Relaxed structures: RuIrPd

One point defect at a time was put into RuIrPd: Pd vacancy (site 1 of 2); Ir vacancy (site 1 of 2). The perfect cell has 54 atoms. Its lattice was held, and the atoms relaxed.

RuIrPd (P3m1), relaxed in PBEsol:
{"group": "P3m1", "cell": {"a": 2.702, "c": 13.25}, "sites": [["Ir", "1a", 0, 0, 0.68], ["Ir", "1b", "1/3", "2/3", 0.1627], ["Pd", "1b", "1/3", "2/3", 0.5088], ["Pd", "1c", "2/3", "1/3", 0.3348], ["Ru", "1a", 0, 0, 0.0002], ["Ru", "1c", "2/3", "1/3", 0.8397]]}

A neutral Pd vacancy (site 1 of 2) in RuIrPd (P3m1), 54-atom cell, relaxed in r2SCAN:
{"group": "R3m", "cell": {"a": 8.144, "c": 40.0}, "sites": [["Ir", "9b", 0.1108, 0.2217, 0.9954], ["Ir", "9b", 0.1109, 0.5554, 0.3287], ["Ir", "9b", 0.111, 0.5555, 0.9952], ["Ir", "9b", 0.2199, 0.1099, 0.1679], ["Ir", "9b", 0.2218, 0.4435, 0.1681], ["Ir", "9b", 0.2221, 0.1111, 0.8345], ["Pd", "3a", 0, 0, 0.444], ["Pd", "3a", 0, 0, 0.7772], ["Pd", "9b", 0.2209, 0.1104, 0.0532], ["Pd", "9b", 0.2219, 0.4438, 0.0526], ["Pd", "9b", 0.222, 0.4439, 0.3862], ["Pd", "18c", 0.0003, 0.3267, 0.1109], ["Ru", "3a", 0, 0, 0.2756], ["Ru", "3a", 0, 0, 0.6092], ["Ru", "3a", 0, 0, 0.9419], ["Ru", "9b", 0.1107, 0.5553, 0.2222], ["Ru", "9b", 0.1107, 0.5554, 0.5553], ["Ru", "9b", 0.111, 0.5555, 0.8889], ["Ru", "18c", 0, 0.3331, 0.9422]]}

A neutral Pd vacancy (site 1 of 2) in RuIrPd (P3m1), 54-atom cell, relaxed in PBEsol:
{"group": "R3m", "cell": {"a": 8.105, "c": 39.749}, "sites": [["Ir", "9b", 0.1108, 0.2217, 0.9957], ["Ir", "9b", 0.1109, 0.5555, 0.329], ["Ir", "9b", 0.111, 0.5555, 0.9955], ["Ir", "9b", 0.2199, 0.1099, 0.1675], ["Ir", "9b", 0.2217, 0.4435, 0.1678], ["Ir", "9b", 0.2222, 0.1111, 0.8341], ["Pd", "3a", 0, 0, 0.4439], ["Pd", "3a", 0, 0, 0.7771], ["Pd", "9b", 0.2209, 0.1104, 0.0533], ["Pd", "9b", 0.2219, 0.4437, 0.0528], ["Pd", "9b", 0.2219, 0.4439, 0.3863], ["Pd", "18c", 0.0003, 0.3271, 0.1107], ["Ru", "3a", 0, 0, 0.2757], ["Ru", "3a", 0, 0, 0.6093], ["Ru", "3a", 0, 0, 0.9419], ["Ru", "9b", 0.1106, 0.5553, 0.5552], ["Ru", "9b", 0.1107, 0.5554, 0.2221], ["Ru", "9b", 0.111, 0.5555, 0.8888], ["Ru", "18c", 0, 0.3331, 0.9423]]}

A neutral Ir vacancy (site 1 of 2) in RuIrPd (P3m1), 54-atom cell, relaxed in r2SCAN:
{"group": "R3m", "cell": {"a": 8.144, "c": 40.0}, "sites": [["Ir", "3a", 0, 0, 0.4401], ["Ir", "3a", 0, 0, 0.7728], ["Ir", "9b", 0.1106, 0.5553, 0.2795], ["Ir", "9b", 0.1108, 0.2217, 0.9461], ["Ir", "9b", 0.1111, 0.2222, 0.2798], ["Ir", "18c", 0.0019, 0.3352, 0.7729], ["Pd", "9b", 0.1093, 0.2186, 0.1619], ["Pd", "9b", 0.1103, 0.5552, 0.4965], ["Pd", "9b", 0.111, 0.2221, 0.497], ["Pd", "9b", 0.2218, 0.1109, 0.2215], ["Pd", "9b", 0.222, 0.444, 0.2219], ["Pd", "9b", 0.2222, 0.4444, 0.555], ["Ru", "3a", 0, 0, 0.0008], ["Ru", "3a", 0, 0, 0.3339], ["Ru", "3a", 0, 0, 0.6673], ["Ru", "9b", 0.2159, 0.1079, 0.0538], ["Ru", "9b", 0.2212, 0.4424, 0.0538], ["Ru", "9b", 0.2216, 0.1108, 0.7202], ["Ru", "18c", 0.0007, 0.3349, 0.3335]]}

A neutral Ir vacancy (site 1 of 2) in RuIrPd (P3m1), 54-atom cell, relaxed in PBEsol:
{"group": "R3m", "cell": {"a": 8.105, "c": 39.749}, "sites": [["Ir", "3a", 0, 0, 0.4404], ["Ir", "3a", 0, 0, 0.7731], ["Ir", "9b", 0.1107, 0.5554, 0.2792], ["Ir", "9b", 0.1109, 0.2218, 0.9458], ["Ir", "9b", 0.1111, 0.2222, 0.2794], ["Ir", "18c", 0.0017, 0.335, 0.7733], ["Pd", "9b", 0.1093, 0.2186, 0.1621], ["Pd", "9b", 0.1103, 0.5551, 0.4967], ["Pd", "9b", 0.1111, 0.2222, 0.4971], ["Pd", "9b", 0.2218, 0.1109, 0.2214], ["Pd", "9b", 0.222, 0.4439, 0.2218], ["Pd", "9b", 0.2222, 0.4443, 0.5549], ["Ru", "3a", 0, 0, 0.0007], ["Ru", "3a", 0, 0, 0.3338], ["Ru", "3a", 0, 0, 0.667], ["Ru", "9b", 0.2164, 0.1082, 0.0539], ["Ru", "9b", 0.2213, 0.4425, 0.0539], ["Ru", "9b", 0.2217, 0.1109, 0.7202], ["Ru", "18c", 0.0005, 0.3347, 0.3334]]}
